Relaxed structures: MnCo2Ge

In MnCo2Ge, one Mn atom in 8 was replaced by Li, As or W. All runs used one cell of 32 atoms, in which the atoms and the lattice relaxed.

Li substituting for Mn in MnCo2Ge (Fm-3m), 1 in 8, spin-polarized, relaxed in PBEsol:
{"group": "Fm-3m", "cell": {"a": 11.271}, "sites": [["Co", "32f", 0.1247, 0.1247, 0.3753], ["Co", "32f", 0.1265, 0.1265, 0.1265], ["Ge", "8c", 0.25, 0.25, 0.25], ["Ge", "24e", 0, 0, 0.2472], ["Li", "4a", 0, 0, 0], ["Mn", "4b", 0, 0, 0.5], ["Mn", "24d", 0, 0.25, 0.25]]}

As substituting for Mn in MnCo2Ge (Fm-3m), 1 in 8, spin-polarized, relaxed in PBEsol:
{"group": "Fm-3m", "cell": {"a": 11.349}, "sites": [["As", "4a", 0, 0, 0], ["Co", "32f", 0.1221, 0.1221, 0.1221], ["Co", "32f", 0.1259, 0.1259, 0.3741], ["Ge", "8c", 0.25, 0.25, 0.25], ["Ge", "24e", 0, 0, 0.2574], ["Mn", "4b", 0, 0, 0.5], ["Mn", "24d", 0, 0.25, 0.25]]}

W substituting for Mn in MnCo2Ge (Fm-3m), 1 in 8, spin-polarized, relaxed in PBEsol:
{"group": "Fm-3m", "cell": {"a": 11.375}, "sites": [["Co", "32f", 0.1247, 0.1247, 0.1247], ["Co", "32f", 0.1253, 0.1253, 0.3747], ["Ge", "8c", 0.25, 0.25, 0.25], ["Ge", "24e", 0, 0, 0.2539], ["Mn", "4b", 0, 0, 0.5], ["Mn", "24d", 0, 0.25, 0.25], ["W", "4a", 0, 0, 0]]}
